Relaxed structures: Ta3WMo4N4

Biaxial strain was applied to Ta3WMo4N4 in the (001) plane. Positive strain is tensile. The atoms and the rest of the lattice relaxed, so that the only stress is the imposed one.

Ta3WMo4N4 (P4mm), -1.5% biaxial strain in the (001) plane, relaxed in PBEsol (VASP):
{"group": "P4mm", "cell": {"a": 3.012, "c": 15.701}, "sites": [["Mo", "1a", 0, 0, 0.0506], ["Mo", "1a", 0, 0, 0.5496], ["Mo", "1b", 0.5, 0.5, 0.4459], ["Mo", "1b", 0.5, 0.5, 0.9508], ["N", "1a", 0, 0, 0.1907], ["N", "1a", 0, 0, 0.6882], ["N", "1b", 0.5, 0.5, 0.3117], ["N", "1b", 0.5, 0.5, 0.8119], ["Ta", "1a", 0, 0, 0.8323], ["Ta", "1b", 0.5, 0.5, 0.1681], ["Ta", "1b", 0.5, 0.5, 0.6683], ["W", "1a", 0, 0, 0.332]]}

Ta3WMo4N4 (P4mm), -0.75% biaxial strain in the (001) plane, relaxed in PBEsol (VASP):
{"group": "P4mm", "cell": {"a": 3.035, "c": 15.588}, "sites": [["Mo", "1a", 0, 0, 0.05], ["Mo", "1a", 0, 0, 0.5491], ["Mo", "1b", 0.5, 0.5, 0.4466], ["Mo", "1b", 0.5, 0.5, 0.9513], ["N", "1a", 0, 0, 0.1903], ["N", "1a", 0, 0, 0.6879], ["N", "1b", 0.5, 0.5, 0.3119], ["N", "1b", 0.5, 0.5, 0.8121], ["Ta", "1a", 0, 0, 0.8325], ["Ta", "1b", 0.5, 0.5, 0.168], ["Ta", "1b", 0.5, 0.5, 0.6678], ["W", "1a", 0, 0, 0.3324]]}

Ta3WMo4N4 (P4mm), +0.75% biaxial strain in the (001) plane, relaxed in PBEsol (VASP):
{"group": "P4mm", "cell": {"a": 3.081, "c": 15.401}, "sites": [["Mo", "1a", 0, 0, 0.0491], ["Mo", "1a", 0, 0, 0.5483], ["Mo", "1b", 0.5, 0.5, 0.4478], ["Mo", "1b", 0.5, 0.5, 0.9522], ["N", "1a", 0, 0, 0.1898], ["N", "1a", 0, 0, 0.6875], ["N", "1b", 0.5, 0.5, 0.3123], ["N", "1b", 0.5, 0.5, 0.8125], ["Ta", "1a", 0, 0, 0.8323], ["Ta", "1b", 0.5, 0.5, 0.1682], ["Ta", "1b", 0.5, 0.5, 0.6674], ["W", "1a", 0, 0, 0.3328]]}

Ta3WMo4N4 (P4mm), +1.5% biaxial strain in the (001) plane, relaxed in PBEsol (VASP):
{"group": "P4mm", "cell": {"a": 3.104, "c": 15.322}, "sites": [["Mo", "1a", 0, 0, 0.0487], ["Mo", "1a", 0, 0, 0.548], ["Mo", "1b", 0.5, 0.5, 0.4482], ["Mo", "1b", 0.5, 0.5, 0.9525], ["N", "1a", 0, 0, 0.1895], ["N", "1a", 0, 0, 0.6874], ["N", "1b", 0.5, 0.5, 0.3125], ["N", "1b", 0.5, 0.5, 0.8126], ["Ta", "1a", 0, 0, 0.8321], ["Ta", "1b", 0.5, 0.5, 0.1682], ["Ta", "1b", 0.5, 0.5, 0.6674], ["W", "1a", 0, 0, 0.3328]]}

Ta3WMo4N4 (P4mm), +1.5% biaxial strain in the (001) plane, other dimensions held, relaxed in PBEsol (VASP):
{"group": "P4mm", "cell": {"a": 3.104, "c": 15.49}, "sites": [["Mo", "1a", 0, 0, 0.0491], ["Mo", "1a", 0, 0, 0.5483], ["Mo", "1b", 0.5, 0.5, 0.4476], ["Mo", "1b", 0.5, 0.5, 0.9522], ["N", "1a", 0, 0, 0.1896], ["N", "1a", 0, 0, 0.6873], ["N", "1b", 0.5, 0.5, 0.3125], ["N", "1b", 0.5, 0.5, 0.8127], ["Ta", "1a", 0, 0, 0.8323], ["Ta", "1b", 0.5, 0.5, 0.1683], ["Ta", "1b", 0.5, 0.5, 0.6674], ["W", "1a", 0, 0, 0.3327]]}
